Relaxed structures: NiTiO3

One point defect at a time was put into NiTiO3: Ni vacancy; Ni interstitial. The perfect cell has 40 atoms. Its lattice was held, and the atoms relaxed.

A neutral Ni vacancy in NiTiO3 (R-3), 40-atom cell, spin-polarized, relaxed in PBE (VASP):
{"group": "R3", "cell": {"a": 10.131, "c": 13.824}, "sites": [["Ni", "3a", 0, 0, 0.3471], ["Ni", "9b", 0.0015, 0.501, 0.6518], ["Ni", "9b", 0.0051, 0.5019, 0.3462], ["O", "9b", 0.0033, 0.8488, 0.2469], ["O", "9b", 0.0074, 0.3244, 0.5855], ["O", "9b", 0.0126, 0.8158, 0.5792], ["O", "9b", 0.0138, 0.1763, 0.0839], ["O", "9b", 0.0143, 0.6772, 0.082], ["O", "9b", 0.1617, 0.001, 0.7603], ["O", "9b", 0.1627, 0.4839, 0.0865], ["O", "9b", 0.1735, 0.6827, 0.5814], ["Ti", "3a", 0, 0, 0.1402], ["Ti", "3a", 0, 0, 0.844], ["Ti", "9b", 0.1655, 0.8314, 0.4768], ["Ti", "9b", 0.1665, 0.8295, 0.1919]]}

A neutral Ni interstitial in NiTiO3 (R-3), 40-atom cell, spin-polarized, relaxed in PBE (VASP):
{"group": "R-3", "cell": {"a": 10.131, "c": 13.824}, "sites": [["Ni", "3b", 0, 0, 0.5], ["Ni", "6c", 0, 0, 0.3289], ["Ni", "18f", 0.0018, 0.4993, 0.3504], ["O", "18f", 0.0024, 0.8454, 0.2413], ["O", "18f", 0.0056, 0.829, 0.5798], ["O", "18f", 0.0062, 0.3252, 0.5817], ["O", "18f", 0.0183, 0.1789, 0.0836], ["Ti", "6c", 0, 0, 0.1379], ["Ti", "18f", 0.005, 0.4992, 0.8532]]}
